Relaxed structures: FeSe

In FeSe, every Fe atom was replaced by Mn or Cu. Each began in the structure of FeSe, and the atoms and the lattice relaxed within its symmetry.

FeSe (P4/nmm), relaxed in LDA (Quantum ESPRESSO) (doubtful):
{"group": "P4/nmm", "origin": 2, "cell": {"a": 3.576, "c": 5.326}, "sites": [["Fe", "2a", 0.25, 0.75, 0], ["Se", "2c", 0.25, 0.25, 0.7416]]}

MnSe (P4/nmm), spin-polarized, relaxed in rev-vdW-DF2 (VASP):
{"group": "P4/nmm", "origin": 2, "cell": {"a": 3.564, "c": 5.807}, "sites": [["Mn", "2a", 0.25, 0.75, 0], ["Se", "2c", 0.25, 0.25, 0.7299]]}

MnSe (P4/nmm), spin-polarized, relaxed in LDA (Quantum ESPRESSO):
{"group": "P4/nmm", "origin": 2, "cell": {"a": 3.498, "c": 5.644}, "sites": [["Mn", "2a", 0.25, 0.75, 0], ["Se", "2c", 0.25, 0.25, 0.7276]]}

CuSe (P4/nmm), unstable to distortion according to a learned potential, relaxed in LDA (Quantum ESPRESSO):
{"group": "P4/nmm", "origin": 2, "cell": {"a": 3.641, "c": 5.235}, "sites": [["Cu", "2a", 0.25, 0.75, 0], ["Se", "2c", 0.25, 0.25, 0.7051]]}

MnSe (P4/nmm), held on the lattice of FeSe, spin-polarized, relaxed in rev-vdW-DF2 (VASP):
{"group": "P4/nmm", "origin": 2, "cell": {"a": 3.643, "c": 5.477}, "sites": [["Mn", "2a", 0.25, 0.75, 0], ["Se", "2c", 0.25, 0.25, 0.7222]]}

MnSe (P4/nmm), held on the lattice of FeSe, spin-polarized, relaxed in LDA (Quantum ESPRESSO):
{"group": "P4/nmm", "origin": 2, "cell": {"a": 3.575, "c": 5.323}, "sites": [["Mn", "2a", 0.25, 0.75, 0], ["Se", "2c", 0.25, 0.25, 0.7201]]}
